Relaxed structures: NiCuAl2

In NiCuAl2, every Cu atom was replaced by Ru, Rh or Pt. Each began in the structure of NiCuAl2, and the atoms and the lattice relaxed within its symmetry.

NiCuAl2 (I-4m2), relaxed in PBEsol (our DFT code):
{"group": "I-4m2", "cell": {"a": 3.586, "c": 7.693}, "sites": [["Al", "2b", 0, 0, 0.5], ["Al", "2d", 0, 0.5, 0.75], ["Cu", "2c", 0, 0.5, 0.25], ["Ni", "2a", 0, 0, 0]]}

NiCuAl2 (I-4m2), relaxed in rVV10 (VASP):
{"group": "I-4m2", "cell": {"a": 3.631, "c": 7.831}, "sites": [["Al", "2b", 0, 0, 0.5], ["Al", "2d", 0, 0.5, 0.75], ["Cu", "2c", 0, 0.5, 0.25], ["Ni", "2a", 0, 0, 0]]}

NiCuAl2 (I-4m2), relaxed in vdW-DF3-opt1 (Quantum ESPRESSO):
{"group": "I-4m2", "cell": {"a": 3.586, "c": 7.708}, "sites": [["Al", "2b", 0, 0, 0.5], ["Al", "2d", 0, 0.5, 0.75], ["Cu", "2c", 0, 0.5, 0.25], ["Ni", "2a", 0, 0, 0]]}

NiCuAl2 (I-4m2), relaxed in r2SCAN+rVV10 (our DFT code):
{"group": "I-4m2", "cell": {"a": 3.583, "c": 7.676}, "sites": [["Al", "2b", 0, 0, 0.5], ["Al", "2d", 0, 0.5, 0.75], ["Cu", "2c", 0, 0.5, 0.25], ["Ni", "2a", 0, 0, 0]]}

NiCuAl2 (I-4m2), relaxed in HSEsol (our DFT code):
{"group": "I-4m2", "cell": {"a": 3.559, "c": 7.738}, "sites": [["Al", "2b", 0, 0, 0.5], ["Al", "2d", 0, 0.5, 0.75], ["Cu", "2c", 0, 0.5, 0.25], ["Ni", "2a", 0, 0, 0]]}

NiCuAl2 (I-4m2), relaxed in HSE06 (our DFT code):
{"group": "I-4m2", "cell": {"a": 3.589, "c": 7.799}, "sites": [["Al", "2b", 0, 0, 0.5], ["Al", "2d", 0, 0.5, 0.75], ["Cu", "2c", 0, 0.5, 0.25], ["Ni", "2a", 0, 0, 0]]}

NiRuAl2 (I-4m2), unstable to distortion according to a learned potential, relaxed in PBEsol (our DFT code):
{"group": "I-4m2", "cell": {"a": 3.526, "c": 8.229}, "sites": [["Al", "2b", 0, 0, 0.5], ["Al", "2d", 0, 0.5, 0.75], ["Ni", "2a", 0, 0, 0], ["Ru", "2c", 0, 0.5, 0.25]]}

NiRuAl2 (I-4m2), unstable to distortion according to a learned potential, relaxed in rVV10 (VASP):
{"group": "I-4m2", "cell": {"a": 3.574, "c": 8.366}, "sites": [["Al", "2b", 0, 0, 0.5], ["Al", "2d", 0, 0.5, 0.75], ["Ni", "2a", 0, 0, 0], ["Ru", "2c", 0, 0.5, 0.25]]}

NiRuAl2 (I-4m2), unstable to distortion according to a learned potential, relaxed in r2SCAN+rVV10 (our DFT code):
{"group": "I-4m2", "cell": {"a": 3.521, "c": 8.233}, "sites": [["Al", "2b", 0, 0, 0.5], ["Al", "2d", 0, 0.5, 0.75], ["Ni", "2a", 0, 0, 0], ["Ru", "2c", 0, 0.5, 0.25]]}

NiRuAl2 (I-4m2), unstable to distortion according to a learned potential, relaxed in HSEsol (our DFT code):
{"group": "I-4m2", "cell": {"a": 3.455, "c": 8.391}, "sites": [["Al", "2b", 0, 0, 0.5], ["Al", "2d", 0, 0.5, 0.75], ["Ni", "2a", 0, 0, 0], ["Ru", "2c", 0, 0.5, 0.25]]}

NiRuAl2 (I-4m2), unstable to distortion according to a learned potential, relaxed in HSE06 (our DFT code):
{"group": "I-4m2", "cell": {"a": 3.475, "c": 8.463}, "sites": [["Al", "2b", 0, 0, 0.5], ["Al", "2d", 0, 0.5, 0.75], ["Ni", "2a", 0, 0, 0], ["Ru", "2c", 0, 0.5, 0.25]]}

NiRhAl2 (I-4m2), unstable to distortion according to a learned potential, relaxed in PBEsol (our DFT code):
{"group": "I-4m2", "cell": {"a": 3.527, "c": 8.21}, "sites": [["Al", "2b", 0, 0, 0.5], ["Al", "2d", 0, 0.5, 0.75], ["Ni", "2a", 0, 0, 0], ["Rh", "2c", 0, 0.5, 0.25]]}

NiRhAl2 (I-4m2), unstable to distortion according to a learned potential, relaxed in rVV10 (VASP):
{"group": "I-4m2", "cell": {"a": 3.576, "c": 8.358}, "sites": [["Al", "2b", 0, 0, 0.5], ["Al", "2d", 0, 0.5, 0.75], ["Ni", "2a", 0, 0, 0], ["Rh", "2c", 0, 0.5, 0.25]]}

NiRhAl2 (I-4m2), unstable to distortion according to a learned potential, relaxed in r2SCAN+rVV10 (our DFT code):
{"group": "I-4m2", "cell": {"a": 3.523, "c": 8.205}, "sites": [["Al", "2b", 0, 0, 0.5], ["Al", "2d", 0, 0.5, 0.75], ["Ni", "2a", 0, 0, 0], ["Rh", "2c", 0, 0.5, 0.25]]}

NiRhAl2 (I-4m2), unstable to distortion according to a learned potential, relaxed in HSEsol (our DFT code):
{"group": "I-4m2", "cell": {"a": 3.477, "c": 8.277}, "sites": [["Al", "2b", 0, 0, 0.5], ["Al", "2d", 0, 0.5, 0.75], ["Ni", "2a", 0, 0, 0], ["Rh", "2c", 0, 0.5, 0.25]]}

NiRhAl2 (I-4m2), unstable to distortion according to a learned potential, relaxed in HSE06 (our DFT code):
{"group": "I-4m2", "cell": {"a": 3.499, "c": 8.343}, "sites": [["Al", "2b", 0, 0, 0.5], ["Al", "2d", 0, 0.5, 0.75], ["Ni", "2a", 0, 0, 0], ["Rh", "2c", 0, 0.5, 0.25]]}

NiPtAl2 (I-4m2), relaxed in rVV10 (VASP):
{"group": "I-4m2", "cell": {"a": 3.662, "c": 8.24}, "sites": [["Al", "2b", 0, 0, 0.5], ["Al", "2d", 0, 0.5, 0.75], ["Ni", "2a", 0, 0, 0], ["Pt", "2c", 0, 0.5, 0.25]]}

NiPtAl2 (I-4m2), relaxed in vdW-DF3-opt1 (Quantum ESPRESSO):
{"group": "I-4m2", "cell": {"a": 3.612, "c": 8.107}, "sites": [["Al", "2b", 0, 0, 0.5], ["Al", "2d", 0, 0.5, 0.75], ["Ni", "2a", 0, 0, 0], ["Pt", "2c", 0, 0.5, 0.25]]}

NiPtAl2 (I-4m2), relaxed in HSEsol (our DFT code):
{"group": "I-4m2", "cell": {"a": 3.577, "c": 8.085}, "sites": [["Al", "2b", 0, 0, 0.5], ["Al", "2d", 0, 0.5, 0.75], ["Ni", "2a", 0, 0, 0], ["Pt", "2c", 0, 0.5, 0.25]]}

NiPtAl2 (I-4m2), held on the lattice of NiCuAl2, spin-polarized, relaxed in r2SCAN (our DFT code):
{"group": "I-4m2", "cell": {"a": 3.59, "c": 7.7}, "sites": [["Al", "2b", 0, 0, 0.5], ["Al", "2d", 0, 0.5, 0.75], ["Ni", "2a", 0, 0, 0], ["Pt", "2c", 0, 0.5, 0.25]]}

NiPtAl2 (I-4m2), held on the lattice of NiCuAl2, spin-polarized, relaxed in PBEsol (our DFT code):
{"group": "I-4m2", "cell": {"a": 3.586, "c": 7.693}, "sites": [["Al", "2b", 0, 0, 0.5], ["Al", "2d", 0, 0.5, 0.75], ["Ni", "2a", 0, 0, 0], ["Pt", "2c", 0, 0.5, 0.25]]}

NiPtAl2 (I-4m2), held on the lattice of NiCuAl2, spin-polarized, relaxed in rVV10 (VASP):
{"group": "I-4m2", "cell": {"a": 3.631, "c": 7.831}, "sites": [["Al", "2b", 0, 0, 0.5], ["Al", "2d", 0, 0.5, 0.75], ["Ni", "2a", 0, 0, 0], ["Pt", "2c", 0, 0.5, 0.25]]}

NiPtAl2 (I-4m2), held on the lattice of NiCuAl2, spin-polarized, relaxed in r2SCAN+rVV10 (our DFT code):
{"group": "I-4m2", "cell": {"a": 3.583, "c": 7.677}, "sites": [["Al", "2b", 0, 0, 0.5], ["Al", "2d", 0, 0.5, 0.75], ["Ni", "2a", 0, 0, 0], ["Pt", "2c", 0, 0.5, 0.25]]}
